Computed properties of CaLaTa2O6 (Fm-3m)

This crystal was derived from BaLaRu2O6 (Fm-3m; itself made from BaLaFe2O6 by substitution) by replacing Ba by Ca, then replacing Ru by Ta.

Structure relaxed by PBE in a DFT program. Relaxed separately: the machine-learned potential MACE-MPA-0 and r2SCAN.

Computing times, on virtual CPUs of a shared Intel Xeon (Granite Rapids) server
Method | k-points | One run
PBE | 8×8×8 | 12 s on 1 CPU
r2SCAN | 8×8×8 | 26 s on 1 CPU
MACE-MPA-0 | n/a | under 1 s on 1 CPU
One run is the wall time to compute the 10-atom cell from scratch, at fixed geometry with those k-points, plus any analysis of its bands, orbitals and charges, which differs between methods.

A machine-learned potential finds that this structure, once disturbed, distorts and gains at least 42 meV per atom. The density of states is a broadened average over interpolated bands, and can be 20% or more from the value at the Fermi level itself.

Property | Method and value
Formation energy (eV/atom) | PBE gives −2.723, MACE-MPA-0 gives −2.915, r2SCAN gives −2.980
Volume per atom (Å³) | PBE gives 13.26, MACE-MPA-0 gives 13.23, r2SCAN gives 13.00
Bulk modulus (GPa) | PBE gives 190, MACE-MPA-0 gives 204
Density of states at E_F (states/eV per atom) | PBE gives 0.35, r2SCAN gives 0.33
Shear modulus (GPa) | PBE gives 32, MACE-MPA-0 gives 46
Highest phonon at Γ (cm⁻¹) | PBE gives 748, MACE-MPA-0 gives 677

It has no band gap in PBE.

At 0 K, PBE finds it unstable, with imaginary vibration at the zone centre (down to 147i cm⁻¹).

The crystal is cubic (Fm-3m). Its primitive cell in extended XYZ format, in Å:
10
Lattice="0 4.0477 4.0477 4.0477 0 4.0477 4.0477 4.0477 0" pbc="T T T"
O 2.024 2.024 0
O 2.024 2.024 4.048
O 2.024 0 2.024
O 2.024 4.048 2.024
O 0 2.024 2.024
O 4.048 2.024 2.024
Ta 6.072 6.072 6.072
Ta 2.024 2.024 2.024
Ca 4.048 4.048 4.048
La 0 0 0